Relaxed structures: Hf4CNS2

One point defect at a time was put into Hf4CNS2: N vacancy; B interstitial. The perfect cell has 32 atoms. Its lattice was held, and the atoms relaxed.

Hf4CNS2 (P-3m1), relaxed in PBE (VASP):
{"group": "P-3m1", "cell": {"a": 3.365, "c": 11.965}, "sites": [["C", "1a", 0, 0, 0], ["Hf", "2d", "1/3", "2/3", 0.5973], ["Hf", "2d", "1/3", "2/3", 0.8994], ["N", "1b", 0, 0, 0.5], ["S", "2d", "1/3", "2/3", 0.254]]}

A neutral N vacancy in Hf4CNS2 (P-3m1), 32-atom cell, relaxed in PBE (VASP):
{"group": "P-3m1", "cell": {"a": 6.73, "c": 11.965}, "sites": [["C", "1a", 0, 0, 0], ["C", "3e", 0, 0.5, 0], ["Hf", "2d", "1/3", "2/3", 0.5983], ["Hf", "2d", "1/3", "2/3", 0.9004], ["Hf", "6i", 0.1663, 0.3325, 0.4], ["Hf", "6i", 0.1669, 0.3338, 0.101], ["N", "3f", 0, 0.5, 0.5], ["S", "2d", "1/3", "2/3", 0.2546], ["S", "6i", 0.167, 0.334, 0.7477]]}

A neutral B interstitial in Hf4CNS2 (P-3m1), 32-atom cell, relaxed in PBE (VASP):
{"group": "P3m1", "cell": {"a": 6.73, "c": 11.965}, "sites": [["B", "1a", 0, 0, 0.4886], ["C", "1a", 0, 0, 0.9962], ["C", "3d", 0.5016, 0.0033, 0.9978], ["Hf", "1b", "1/3", "2/3", 0.5941], ["Hf", "1b", "1/3", "2/3", 0.9006], ["Hf", "1c", "2/3", "1/3", 0.0972], ["Hf", "1c", "2/3", "1/3", 0.3917], ["Hf", "3d", 0.1664, 0.3327, 0.0969], ["Hf", "3d", 0.1728, 0.3456, 0.392], ["Hf", "3d", 0.3316, 0.1658, 0.8964], ["Hf", "3d", 0.3435, 0.1718, 0.5974], ["N", "1a", 0, 0, 0.6137], ["N", "3d", 0.5045, 0.009, 0.4959], ["S", "1b", "1/3", "2/3", 0.2425], ["S", "1c", "2/3", "1/3", 0.7464], ["S", "3d", 0.1755, 0.3511, 0.7521], ["S", "3d", 0.3331, 0.1665, 0.2478]]}
